Relaxed structures: Si4Ge3Sn

One point defect at a time was put into Si4Ge3Sn: Si vacancy (next to 3 Ge and 1 Si); Ge-on-Si antisite (next to 1 Ge and 3 Sn); Ge vacancy (next to 4 Ge). The perfect cell has 32 atoms. Its lattice was held, and the atoms relaxed.

A neutral Si vacancy (next to 3 Ge and 1 Si) in Si4Ge3Sn (P3m1), 32-atom cell, relaxed in PBEsol (GPAW):
{"group": "P3m1", "cell": {"a": 7.986, "c": 13.176}, "sites": [["Ge", "1b", "1/3", "2/3", 0.4111], ["Ge", "1b", "1/3", "2/3", 0.598], ["Ge", "1c", "2/3", "1/3", 0.3509], ["Ge", "3d", 0.1655, 0.331, 0.3495], ["Ge", "3d", 0.3194, 0.1597, 0.6068], ["Ge", "3d", 0.3313, 0.1656, 0.4184], ["Si", "1a", 0, 0, 0.816], ["Si", "1b", "1/3", "2/3", 0.8936], ["Si", "1c", "2/3", "1/3", 0.1645], ["Si", "3d", 0.0001, 0.5001, 0.6571], ["Si", "3d", 0.0008, 0.5004, 0.8372], ["Si", "3d", 0.1655, 0.3309, 0.1661], ["Si", "3d", 0.3268, 0.1634, 0.8862], ["Sn", "1b", "1/3", "2/3", 0.0905], ["Sn", "3d", 0.3318, 0.1659, 0.0848]]}

A neutral Ge-on-Si antisite (next to 1 Ge and 3 Sn) in Si4Ge3Sn (P3m1), 32-atom cell, relaxed in PBEsol (GPAW):
{"group": "P3m1", "cell": {"a": 7.986, "c": 13.176}, "sites": [["Ge", "1a", 0, 0, 0.4118], ["Ge", "1a", 0, 0, 0.5983], ["Ge", "1b", "1/3", "2/3", 0.1659], ["Ge", "1b", "1/3", "2/3", 0.3513], ["Ge", "3d", 0.3334, 0.1667, 0.3483], ["Ge", "3d", 0.5002, 0.0004, 0.5987], ["Ge", "3d", 0.5004, 0.0008, 0.4124], ["Si", "1a", 0, 0, 0.8922], ["Si", "1c", "2/3", "1/3", 0.6575], ["Si", "1c", "2/3", "1/3", 0.8372], ["Si", "3d", 0.1666, 0.3332, 0.8376], ["Si", "3d", 0.1666, 0.3333, 0.6573], ["Si", "3d", 0.3331, 0.1665, 0.1656], ["Si", "3d", 0.5002, 0.0003, 0.8916], ["Sn", "1a", 0, 0, 0.0885], ["Sn", "3d", 0.5018, 0.0036, 0.0876]]}

A neutral Ge vacancy (next to 4 Ge) in Si4Ge3Sn (P3m1), 32-atom cell, relaxed in PBEsol (GPAW):
{"group": "P3m1", "cell": {"a": 7.986, "c": 13.176}, "sites": [["Ge", "1a", 0, 0, 0.5737], ["Ge", "1b", "1/3", "2/3", 0.3517], ["Ge", "3d", 0.0021, 0.5011, 0.5984], ["Ge", "3d", 0.3115, 0.1557, 0.3562], ["Ge", "3d", 0.5013, 0.0026, 0.4119], ["Si", "1a", 0, 0, 0.8924], ["Si", "1b", "1/3", "2/3", 0.1683], ["Si", "1c", "2/3", "1/3", 0.6558], ["Si", "1c", "2/3", "1/3", 0.8373], ["Si", "3d", 0.0008, 0.5004, 0.8913], ["Si", "3d", 0.1627, 0.3253, 0.6518], ["Si", "3d", 0.1654, 0.3308, 0.8346], ["Si", "3d", 0.3333, 0.1666, 0.1724], ["Sn", "1a", 0, 0, 0.0891], ["Sn", "3d", 0, 0.5, 0.09]]}
